Hexagonal MgMn6SnGe5 from first principles

This crystal was built from MgMn6Sn6 (P6/mmm) by replacing 83.3% of the Sn by Ge in an ordered pattern.

We optimised the atoms and lattice with plane-wave r2SCAN in VASP, keeping the symmetry. For comparison we relaxed it with PBEsol (VASP) and the machine-learned potential PET-OMat-S.

Computing times, on virtual CPUs of a shared Intel Xeon server
Method | k-points | One run
r2SCAN (VASP) | 7×7×4 | 2.8 min on 12 CPUs
PBEsol (VASP) | 7×7×4 | 3.5 min on 4 CPUs
r2SCAN+rVV10 (VASP) | 7×7×4 | 6.3 min on 8 CPUs
PET-OMat-S | n/a | under 1 s on 1 CPU
One run is the wall time to compute the 13-atom cell from scratch, at fixed geometry with those k-points, plus any analysis of its bands, orbitals and charges, which differs between methods.

r2SCAN tends to overstate a metal's moments. The formation energy's elemental references include antiferromagnetic fcc Mn. Bulk MgMn6SnGe5 was computed with parallel spins. At its relaxed geometry under PBEsol, one antiparallel start ends about 105 meV per magnetic atom higher, and no other order was tried. That test may not hold for r2SCAN, which finds much larger moments.

{"space_group": "P-6m2 (No. 187)", "abc_angstrom": [5.182, 5.182, 8.391], "angles": [90, 90, 120], "sites": [["Mg", "1a", 0, 0, 0], ["Mn", "6n", 0.5022, 0.0043, 0.242], ["Ge", "2g", 0, 0, 0.3273], ["Ge", "1e", 0.6667, 0.3333, 0], ["Ge", "1c", 0.3333, 0.6667, 0], ["Ge", "1f", 0.6667, 0.3333, 0.5], ["Sn", "1d", 0.3333, 0.6667, 0.5]]}

Property | Method and value
Formation energy (eV/atom) | r2SCAN gives −0.101, PBEsol gives −0.164, PET-OMat-S gives −0.142
Spin moment per atom (μB) | r2SCAN gives 1.14, PBEsol gives 0.91
Volume per atom (Å³) | r2SCAN gives 15.01, PBEsol gives 14.19, PET-OMat-S gives 14.80
Bulk modulus (GPa) | PET-OMat-S gives 105

It has no band gap in r2SCAN, and the states at the Fermi level are mainly Mn d.

At 0 K, PET-OMat-S finds no imaginary vibration in a supercell of 52 atoms. Its r2SCAN energy of mixing from MgMn6Sn6 and MgMn6Ge6 in the P6/mmm structure is +26 meV/atom.